Relaxed structures: HfTiO4

In HfTiO4, every Ti atom was replaced by Zr or Sn. Each began in the structure of HfTiO4, and the atoms and the lattice relaxed within its symmetry.

HfTiO4 (P21/m), relaxed in PBEsol:
{"group": "P2_1/m", "cell": {"a": 6.174, "b": 3.85, "c": 9.294, "beta": 91.43}, "sites": [["Hf", "2e", 0.4861, 0.75, 0.1465], ["O", "2e", 0.0141, 0.75, 0.582], ["O", "2e", 0.2342, 0.75, 0.2701], ["O", "2e", 0.2517, 0.25, 0.7383], ["O", "2e", 0.4502, 0.25, 0.079], ["Ti", "2e", 0.0055, 0.25, 0.6266]]}

HfZrO4 (P21/m), relaxed in PBEsol:
{"group": "P2_1/m", "cell": {"a": 6.457, "b": 3.992, "c": 9.661, "beta": 90.01}, "sites": [["Hf", "2e", 0.499, 0.25, 0.863], ["O", "2e", 0.001, 0.25, 0.4187], ["O", "2e", 0.2493, 0.25, 0.7519], ["O", "2e", 0.2526, 0.75, 0.2493], ["O", "2e", 0.4992, 0.75, 0.9186], ["Zr", "2e", 0.001, 0.75, 0.3608]]}

HfSnO4 (P21/m), relaxed in PBEsol:
{"group": "P2_1/m", "cell": {"a": 6.457, "b": 4.0, "c": 9.448, "beta": 90.01}, "sites": [["Hf", "2e", 0.4995, 0.25, 0.8603], ["O", "2e", 0.0004, 0.25, 0.4188], ["O", "2e", 0.2504, 0.25, 0.7486], ["O", "2e", 0.2525, 0.75, 0.2525], ["O", "2e", 0.4998, 0.75, 0.9175], ["Sn", "2e", 0.0006, 0.75, 0.3626]]}

HfZrO4 (P21/m), held on the lattice of HfTiO4, relaxed in PBEsol:
{"group": "P2_1/m", "cell": {"a": 6.174, "b": 3.85, "c": 9.294, "beta": 91.43}, "sites": [["Hf", "2e", 0.4436, 0.25, 0.8599], ["O", "2e", 0.0089, 0.75, 0.5862], ["O", "2e", 0.1422, 0.25, 0.8038], ["O", "2e", 0.3627, 0.75, 0.3036], ["O", "2e", 0.4895, 0.25, 0.086], ["Zr", "2e", 0.0631, 0.75, 0.3607]]}
